Relaxed structures: CoPt2Ni

Biaxial strain was applied to CoPt2Ni in the (100) plane. Positive strain is tensile. Indices refer to the conventional cell of the ordered crystal (Cmmm). On the tetragonal axes of the simpler crystal in which Co and Ni aren't told apart, (100) is of the type {100}. The atoms and the rest of the lattice relaxed, so that the only stress is the imposed one.

CoPt2Ni (Cmmm), -0.75% biaxial strain in the (100) plane, spin-polarized, not the ground state, relaxed in PBEsol (GPAW):
{"group": "Cmmm", "cell": {"a": 5.391, "b": 7.113, "c": 2.664}, "sites": [["Co", "2b", 0, 0.5, 0], ["Ni", "2a", 0, 0, 0], ["Pt", "4f", 0.25, 0.25, 0.5]]}

CoPt2Ni (Cmmm), +0.75% biaxial strain in the (100) plane, spin-polarized, not the ground state, relaxed in PBEsol (GPAW):
{"group": "Cmmm", "cell": {"a": 5.327, "b": 7.22, "c": 2.704}, "sites": [["Co", "2b", 0, 0.5, 0], ["Ni", "2a", 0, 0, 0], ["Pt", "4f", 0.25, 0.25, 0.5]]}

CoPt2Ni (Cmmm), +1.5% biaxial strain in the (100) plane, spin-polarized, not the ground state, relaxed in PBEsol (GPAW):
{"group": "Cmmm", "cell": {"a": 5.3, "b": 7.274, "c": 2.724}, "sites": [["Co", "2b", 0, 0.5, 0], ["Ni", "2a", 0, 0, 0], ["Pt", "4f", 0.25, 0.25, 0.5]]}

CoPt2Ni (Cmmm), +1.5% biaxial strain in the (100) plane, other dimensions held, spin-polarized, not the ground state, relaxed in PBEsol (GPAW):
{"group": "Cmmm", "cell": {"a": 5.357, "b": 7.274, "c": 2.724}, "sites": [["Co", "2b", 0, 0.5, 0], ["Ni", "2a", 0, 0, 0], ["Pt", "4f", 0.25, 0.25, 0.5]]}
